Relaxed structures: Sn2Sb2Te5

In Sn2Sb2Te5, one Te atom in 20 (site 3 of 5) was replaced by Cl, Se or Bi. All runs used one cell of 36 atoms, in which the atoms and the lattice relaxed.

Sn2Sb2Te5 (Cm), relaxed in r2SCAN (VASP):
{"group": "Cm", "cell": {"a": 13.919, "b": 6.242, "c": 9.861, "beta": 134.55}, "sites": [["Sb", "2a", 0.1872, 0.5, 0.7986], ["Sb", "2a", 0.3102, 0, 0.2059], ["Sn", "2a", 0.0904, 0, 0.3784], ["Sn", "2a", 0.4852, 0, 0.9769], ["Te", "2a", 0.0083, 0, 0.0087], ["Te", "2a", 0.1009, 0.5, 0.4095], ["Te", "2a", 0.2042, 0, 0.8115], ["Te", "2a", 0.3051, 0.5, 0.2027], ["Te", "2a", 0.4085, 0, 0.6079]]}

Sn2Sb2Te5 (Cm), relaxed in PBE (CP2K):
{"group": "Cm", "cell": {"a": 14.092, "b": 6.317, "c": 9.979, "beta": 134.34}, "sites": [["Sb", "2a", 0.1854, 0.5, 0.7975], ["Sb", "2a", 0.3115, 0, 0.2063], ["Sn", "2a", 0.0865, 0, 0.3745], ["Sn", "2a", 0.483, 0, 0.9729], ["Te", "2a", 0.0114, 0, 0.0131], ["Te", "2a", 0.1004, 0.5, 0.4103], ["Te", "2a", 0.2068, 0, 0.8134], ["Te", "2a", 0.3053, 0.5, 0.2021], ["Te", "2a", 0.4096, 0, 0.6098]]}

Cl substituting for Te (site 3 of 5) in Sn2Sb2Te5 (Cm), 1 in 20, relaxed in r2SCAN (VASP):
36
Lattice="-6.9792 -6.2726 6.9768 6.9792 -6.2726 -6.9768 6.9921 -6.2726 6.973" pbc="T T T"
Sb 5.662 -6.273 -3.979
Sb 8.488 -9.4 -2.877
Te 4.209 -6.273 -1.538
Te 6.97 -9.41 -0.051
Cl 0.267 -12.545 0.115
Sn 6.814 -12.545 0.173
Sn 6.838 -6.273 0.162
Sn 9.634 -9.434 1.327
Sn 2.75 -12.545 1.361
Te 9.777 -12.545 1.373
Te 2.778 -9.41 1.423
Sn 2.666 -6.273 1.395
Te 2.778 -3.136 1.423
Te -1.381 -9.398 2.832
Te 5.595 -6.273 2.838
Te -1.381 -3.148 2.832
Te 5.556 -12.545 2.865
Sb 5.633 -9.397 2.89
Sb -1.27 -6.273 2.965
Sb 8.56 -12.545 4.034
Te 8.376 -15.673 4.098
Te 1.413 -12.545 4.137
Sb 1.509 -9.417 4.1
Te 8.376 -9.417 4.098
Te 1.419 -6.273 4.151
Te 4.205 -15.806 5.468
Te 4.205 -9.285 5.468
Te -2.784 -6.273 5.465
Te 6.984 -12.545 6.932
Te -0.01 -9.408 6.926
Sn 6.832 -15.599 7.086
Sn 6.832 -9.492 7.086
Sn 2.655 -9.384 8.303
Te 2.808 -12.545 8.397
Sb -1.346 -9.421 9.867
Sb 1.602 -12.545 10.968

Cl substituting for Te (site 3 of 5) in Sn2Sb2Te5 (Cm), 1 in 20, relaxed in PBEsol (VASP):
36
Lattice="-6.8591 -6.1949 6.8326 6.8591 -6.1949 -6.8326 6.8851 -6.1949 6.8421" pbc="T T T"
Sb 5.57 -6.195 -3.95
Sb 8.33 -9.286 -2.821
Te 4.135 -6.195 -1.471
Te 6.825 -9.294 -0.046
Cl 0.192 -12.39 0.101
Sn 6.715 -12.39 0.15
Sn 6.75 -6.195 0.143
Sn 2.761 -12.39 1.34
Te 9.656 -12.39 1.321
Te 2.755 -9.293 1.348
Sn 9.532 -9.308 1.297
Sn 2.64 -6.195 1.342
Te 2.755 -3.097 1.348
Te -1.394 -9.285 2.813
Sb 5.568 -9.283 2.799
Te 5.468 -6.195 2.821
Te -1.394 -3.105 2.813
Te 5.445 -12.39 2.868
Sb -1.243 -6.195 2.851
Sb 8.409 -12.39 3.973
Sb 1.471 -9.299 4.012
Te 8.265 -15.48 4.077
Te 1.417 -12.39 4.104
Te 8.265 -9.3 4.077
Te 1.427 -6.195 4.109
Te 4.126 -15.666 5.397
Te 4.126 -9.114 5.397
Te -2.751 -6.195 5.387
Te 6.821 -12.39 6.791
Te -0.034 -9.29 6.786
Sn 6.741 -15.453 6.925
Sn 6.741 -9.327 6.925
Sn 2.673 -9.277 8.13
Te 2.795 -12.39 8.223
Sb -1.291 -9.302 9.632
Sb 1.529 -12.39 10.794

Cl substituting for Te (site 3 of 5) in Sn2Sb2Te5 (Cm), 1 in 20, relaxed in PBE (CP2K):
36
Lattice="-7.0914 -6.3507 7.0759 7.0914 -6.3507 -7.0759 7.0654 -6.3507 7.0329" pbc="T T T"
Sb 5.734 -6.351 -4.072
Sb 8.598 -9.516 -2.947
Te 4.299 -6.351 -1.587
Te 7.094 -9.529 -0.094
Cl 0.254 -12.701 0.096
Sn 6.892 -12.701 0.176
Sn 6.938 -6.351 0.158
Sn 2.796 -12.701 1.422
Te 9.914 -12.701 1.366
Sn 9.711 -9.55 1.355
Te 2.825 -9.528 1.44
Sn 2.669 -6.351 1.417
Te 2.825 -3.173 1.44
Te -1.387 -9.517 2.832
Te 5.683 -6.351 2.83
Te -1.387 -3.185 2.832
Te 5.621 -12.701 2.875
Sb 5.661 -9.512 2.931
Sb -1.315 -6.351 3.026
Te 8.472 -15.868 4.123
Sb 8.698 -12.701 4.081
Sb 1.507 -9.536 4.129
Te 8.472 -9.534 4.123
Te 1.429 -12.701 4.164
Te 1.422 -6.351 4.184
Te 4.277 -16.113 5.519
Te 4.277 -9.289 5.519
Te -2.814 -6.351 5.526
Te 7.096 -12.701 6.962
Te 0.003 -9.523 6.982
Sn 6.877 -15.783 7.127
Sn 6.877 -9.619 7.127
Sn 2.619 -9.502 8.431
Te 2.806 -12.701 8.513
Sb -1.431 -9.54 10.007
Sb 1.571 -12.701 11.116

Se substituting for Te (site 3 of 5) in Sn2Sb2Te5 (Cm), 1 in 20, relaxed in r2SCAN (VASP):
36
Lattice="-7.0325 -6.2243 6.9593 7.0325 -6.2243 -6.9593 7.0088 -6.2243 6.9179" pbc="T T T"
Sb 5.616 -6.224 -4.014
Sb 8.479 -9.335 -2.9
Te 4.277 -6.224 -1.483
Te 7.08 -9.337 -0.072
Sn 6.852 -12.449 0.037
Sn 6.855 -6.224 0.017
Sn 2.565 -12.449 1.281
Sn 9.687 -9.342 1.337
Te 9.885 -12.449 1.406
Te 2.879 -9.338 1.424
Sn 2.622 -6.224 1.352
Te 2.879 -3.111 1.424
Te 5.67 -12.449 2.8
Te -1.326 -9.343 2.801
Te 5.686 -6.224 2.793
Te -1.326 -3.105 2.801
Sb 5.606 -9.334 2.919
Sb -1.404 -6.224 2.938
Sb 8.42 -12.449 4.038
Te 8.442 -15.56 4.089
Te 1.416 -12.449 4.101
Sb 1.446 -9.338 4.059
Te 8.442 -9.338 4.089
Te 1.414 -6.224 4.112
Te 4.261 -15.602 5.486
Te 4.261 -9.295 5.486
Te -2.755 -6.224 5.501
Te 7.05 -12.449 6.868
Te 0.048 -9.336 6.887
Se -6.848 -6.224 6.933
Sn 6.866 -15.673 6.952
Sn 6.866 -9.225 6.952
Sn 2.655 -9.331 8.296
Te 2.836 -12.449 8.422
Sb -1.426 -9.338 9.879
Sb 1.406 -12.449 11.026

Se substituting for Te (site 3 of 5) in Sn2Sb2Te5 (Cm), 1 in 20, relaxed in PBEsol (VASP):
36
Lattice="-6.8521 -6.1551 6.8077 6.8521 -6.1551 -6.8077 6.8963 -6.1551 6.8353" pbc="T T T"
Sb 5.598 -6.155 -4.043
Sb 8.341 -9.235 -2.821
Te 4.137 -6.155 -1.465
Te 6.859 -9.232 -0.017
Se 0.1 -12.31 0.066
Sn 6.714 -12.31 0.105
Sn 6.711 -6.155 0.109
Sn 2.612 -12.31 1.259
Te 2.805 -9.235 1.35
Sn 9.553 -9.234 1.312
Sn 2.643 -6.155 1.265
Te 2.805 -3.075 1.35
Te 9.672 -12.31 1.356
Te 5.488 -12.31 2.836
Te -1.367 -9.236 2.826
Sb 5.6 -9.235 2.826
Sb -1.277 -6.155 2.801
Te -1.367 -3.074 2.826
Te 5.484 -6.155 2.851
Sb 8.341 -12.31 3.995
Sb 1.489 -9.23 3.987
Te 8.292 -15.385 4.109
Te 1.418 -12.31 4.096
Te 8.292 -9.235 4.109
Te 1.421 -6.155 4.075
Te 4.149 -15.4 5.418
Te 4.149 -9.221 5.418
Te -2.732 -6.155 5.391
Te 6.865 -12.31 6.794
Te 0.007 -9.233 6.791
Sn 6.762 -15.488 6.922
Sn 6.762 -9.132 6.922
Sn 2.701 -9.232 8.12
Te 2.777 -12.31 8.256
Sb -1.252 -9.231 9.634
Sb 1.448 -12.31 10.878

Se substituting for Te (site 3 of 5) in Sn2Sb2Te5 (Cm), 1 in 20, relaxed in PBE (CP2K):
36
Lattice="-7.1464 -6.3017 7.057 7.1464 -6.3017 -7.057 7.0978 -6.3017 6.9904" pbc="T T T"
Sb 5.718 -6.302 -4.068
Sb 8.611 -9.451 -2.965
Te 4.359 -6.302 -1.517
Te 7.211 -9.453 -0.1
Te 0.063 -6.302 -0.059
Sn 6.928 -12.603 0.033
Sn 6.921 -6.302 0.008
Sn 2.586 -12.603 1.322
Te 10.031 -12.603 1.414
Te 2.922 -9.454 1.442
Sn 9.789 -9.456 1.366
Sn 2.636 -6.302 1.384
Te 2.922 -3.15 1.442
Te 5.759 -12.603 2.805
Te -1.336 -9.46 2.816
Te 5.772 -6.302 2.787
Te -1.336 -3.143 2.816
Sb 5.67 -9.449 2.969
Sb -1.424 -6.302 3
Sb 8.553 -12.603 4.048
Te 8.547 -15.753 4.119
Te 1.432 -12.603 4.139
Sb 1.465 -9.454 4.092
Te 8.547 -9.453 4.119
Te 1.426 -6.302 4.154
Te 4.327 -15.827 5.546
Te 4.327 -9.38 5.546
Te -2.793 -6.302 5.57
Sn 6.926 -15.846 7.031
Te 0.065 -9.453 6.957
Sn 6.926 -9.361 7.031
Se -6.951 -6.302 7.028
Sn 2.643 -9.45 8.423
Te 2.861 -12.603 8.536
Sb -1.477 -9.457 10.026
Sb 1.411 -12.603 11.146

Bi substituting for Te (site 3 of 5) in Sn2Sb2Te5 (Cm), 1 in 20, relaxed in r2SCAN (VASP) (doubtful: the cells may differ in a second way, such as a distortion that only some of them made, so their differences needn't come from the stated change):
36
Lattice="-7.0907 -6.2404 7.006 7.0907 -6.2404 -7.006 7.0099 -6.2404 6.9083" pbc="T T T"
Sb 5.999 -6.24 -4.303
Sb 8.714 -9.359 -2.918
Te 4.091 -6.24 -1.42
Te 6.967 -9.365 -0.004
Sn 6.903 -12.481 0.101
Sn 6.899 -6.24 0.054
Sn -0.125 -9.345 0.214
Sn -0.125 -3.135 0.214
Sn 2.713 -12.481 1.154
Sn 9.889 -9.366 1.198
Sn 2.799 -6.24 1.198
Te 9.762 -12.481 1.387
Te 2.748 -9.363 1.439
Te 2.748 -3.118 1.439
Sb 5.882 -9.362 2.726
Te 5.518 -12.481 2.792
Sb -1.191 -6.24 2.817
Te 5.611 -6.24 2.772
Te -1.464 -9.36 2.877
Te -1.464 -3.12 2.877
Sb 8.609 -12.481 4.016
Te 8.409 -15.596 4.125
Sb 1.623 -9.362 4.088
Te 8.409 -9.365 4.125
Te 1.436 -12.481 4.165
Te 1.332 -6.24 4.215
Te 4.126 -15.79 5.51
Te 4.126 -9.172 5.51
Te -2.921 -6.24 5.549
Bi 6.848 -6.24 6.797
Te 6.882 -12.481 6.964
Te -0.124 -9.356 7.002
Sn 2.799 -9.356 8.204
Te 2.701 -12.481 8.324
Sb -1.209 -9.36 9.732
Sb 1.588 -12.481 10.983

Bi substituting for Te (site 3 of 5) in Sn2Sb2Te5 (Cm), 1 in 20, relaxed in PBEsol (VASP):
36
Lattice="-6.8787 -6.1676 6.8326 6.8787 -6.1676 -6.8326 6.862 -6.1676 6.7998" pbc="T T T"
Sb 5.736 -6.168 -4.135
Sb 8.368 -9.249 -2.806
Te 4.077 -6.168 -1.438
Te 6.846 -9.259 -0.037
Sn 6.717 -6.168 0.03
Sn 6.743 -12.335 0.087
Sn -0.127 -9.224 0.171
Sn -0.127 -3.111 0.171
Sn 2.566 -12.335 1.202
Sn 2.701 -6.168 1.183
Sn 9.542 -9.24 1.292
Te 9.638 -12.335 1.358
Te 2.786 -9.253 1.371
Te 2.786 -3.082 1.371
Te 5.388 -12.335 2.81
Sb 5.582 -9.251 2.814
Sb -1.225 -6.168 2.834
Te 5.494 -6.168 2.751
Te -1.387 -9.252 2.87
Te -1.387 -3.083 2.87
Sb 8.31 -12.335 3.954
Sb 1.489 -9.253 4.027
Te 8.27 -15.42 4.09
Te 1.495 -12.335 4.107
Te 8.27 -9.25 4.09
Te 1.419 -6.168 4.13
Te 4.123 -15.835 5.405
Te 4.123 -8.835 5.405
Te -2.757 -6.168 5.412
Bi 6.647 -6.168 6.607
Te 6.759 -12.335 6.771
Te -0.032 -9.244 6.796
Te 2.809 -12.335 8.1
Sn 2.663 -9.262 8.124
Sb -1.297 -9.252 9.647
Sb 1.51 -12.335 10.759

Bi substituting for Te (site 3 of 5) in Sn2Sb2Te5 (Cm), 1 in 20, relaxed in PBE (CP2K) (doubtful: the cells may differ in a second way, such as a distortion that only some of them made, so their differences needn't come from the stated change):
36
Lattice="-7.1735 -6.3107 7.0823 7.1735 -6.3107 -7.0823 7.0875 -6.3107 6.9793" pbc="T T T"
Sb 6.059 -6.311 -4.343
Sb 8.84 -9.465 -2.94
Te 4.144 -6.311 -1.437
Te 7.058 -9.474 -0.02
Sn 7.023 -6.311 0.095
Sn 7.011 -12.621 0.156
Sn -0.132 -9.421 0.224
Sn -0.132 -3.201 0.224
Sn 2.706 -12.621 1.155
Sn 10.012 -9.477 1.2
Sn 2.835 -6.311 1.202
Te 9.876 -12.621 1.441
Te 2.767 -9.465 1.452
Te 2.767 -3.156 1.452
Sb 5.955 -9.472 2.744
Te 5.57 -12.621 2.82
Te 5.672 -6.311 2.778
Te -1.497 -9.471 2.893
Sb -1.218 -6.311 2.872
Te -1.497 -3.15 2.893
Sb 8.712 -12.621 4.1
Sb 1.667 -9.467 4.142
Te 8.5 -15.778 4.159
Te 1.456 -12.621 4.192
Te 8.5 -9.465 4.159
Te 1.335 -6.311 4.243
Te 4.177 -16.246 5.565
Te 4.177 -8.997 5.565
Te -2.953 -6.311 5.608
Bi 6.817 -6.311 6.803
Te 6.949 -12.621 7.027
Te -0.115 -9.458 7.063
Sn 2.838 -9.456 8.283
Te 2.742 -12.621 8.388
Sb -1.218 -9.46 9.826
Sb 1.63 -12.621 11.125
